Relaxed structures: Pb2SeTe

Films of Pb2SeTe with (11-20) faces were cut to different thicknesses. Each has the bulk's composition, and bare surfaces. Indices refer to the conventional cell of the ordered crystal (R-3m). On the cubic axes of the simpler crystal in which Se and Te aren't told apart, (11-20) is of the type {110}. The in-plane lattice was held at the bulk's, and all atoms relaxed.

The (11-20) surface of Pb2SeTe (R-3m), 4.4 Å film, relaxed in PBEsol (GPAW):
8
Lattice="7.6622 -0.0017 0 -2.5561 7.229 0 0 0 15.217" pbc="T T F"
Te 3.831 -0.001 6.445
Pb 1.201 1.846 6.738
Se -1.278 3.615 6.724
Pb 3.905 5.381 6.738
Se 0 0 8.493
Pb 5.183 1.767 8.479
Pb -0.077 5.461 8.479
Te 2.553 3.614 8.772

The (11-20) surface of Pb2SeTe (R-3m), 6.7 Å film, relaxed in PBEsol (GPAW):
12
Lattice="7.6622 -0.0017 0 -2.5561 7.229 0 0 0 17.4341" pbc="T T F"
Te 3.831 -0.001 6.463
Pb 1.11 1.791 6.646
Pb 3.996 5.436 6.646
Se -1.278 3.615 6.702
Se 0 0 8.717
Pb 5.14 1.789 8.717
Te 2.553 3.614 8.717
Pb -0.034 5.438 8.717
Se -1.278 3.615 10.732
Pb 1.11 1.791 10.788
Pb 3.996 5.436 10.788
Te 3.831 -0.001 10.971

The (11-20) surface of Pb2SeTe (R-3m), 8.9 Å film, relaxed in PBEsol (GPAW):
16
Lattice="7.6622 -0.0017 0 -2.5561 7.229 0 0 0 19.6511" pbc="T T F"
Te 3.831 -0.001 6.376
Se -1.278 3.615 6.564
Pb 1.148 1.778 6.709
Pb 3.958 5.449 6.709
Pb 5.188 1.804 8.42
Pb -0.082 5.423 8.42
Se 0 0 8.62
Te 2.553 3.614 8.664
Te 3.831 -0.001 10.987
Se -1.278 3.615 11.031
Pb 1.197 1.809 11.231
Pb 3.91 5.419 11.231
Pb 5.237 1.834 12.942
Pb -0.13 5.393 12.942
Se 0 0 13.087
Te 2.553 3.614 13.275
